Relaxed structures: Ni3Sn2Sb2

A uniaxial stress strained Ni3Sn2Sb2 along [001]. Positive strain is tensile. Indices refer to the conventional cell of the ordered crystal (C2/m). The atoms and the rest of the lattice relaxed, so that the only stress is the imposed one.

Ni3Sn2Sb2 (C2/m), -0.5% uniaxial strain along [001], relaxed in PBE (VASP):
{"group": "C2/m", "cell": {"a": 12.336, "b": 4.105, "c": 5.278, "beta": 102.59}, "sites": [["Ni", "2a", 0, 0, 0], ["Ni", "4i", 0.2208, 0, 0.3283], ["Sb", "4i", 0.1716, 0, 0.808], ["Sn", "4i", 0.0713, 0.5, 0.3071]]}

Ni3Sn2Sb2 (C2/m), +0.5% uniaxial strain along [001], relaxed in PBE (VASP):
{"group": "C2/m", "cell": {"a": 12.317, "b": 4.086, "c": 5.331, "beta": 102.68}, "sites": [["Ni", "2a", 0, 0, 0], ["Ni", "4i", 0.2207, 0, 0.3282], ["Sb", "4i", 0.1717, 0, 0.8089], ["Sn", "4i", 0.0712, 0.5, 0.3077]]}

Ni3Sn2Sb2 (C2/m), +1% uniaxial strain along [001], relaxed in PBE (VASP):
{"group": "C2/m", "cell": {"a": 12.307, "b": 4.077, "c": 5.357, "beta": 102.73}, "sites": [["Ni", "2a", 0, 0, 0], ["Ni", "4i", 0.2207, 0, 0.3281], ["Sb", "4i", 0.1718, 0, 0.8094], ["Sn", "4i", 0.0712, 0.5, 0.308]]}

Ni3Sn2Sb2 (C2/m), +1% uniaxial strain along [001], other dimensions held, relaxed in PBE (VASP):
{"group": "C2/m", "cell": {"a": 12.332, "b": 4.096, "c": 5.357, "beta": 102.75}, "sites": [["Ni", "2a", 0, 0, 0], ["Ni", "4i", 0.2209, 0, 0.328], ["Sb", "4i", 0.1719, 0, 0.8093], ["Sn", "4i", 0.0713, 0.5, 0.3077]]}
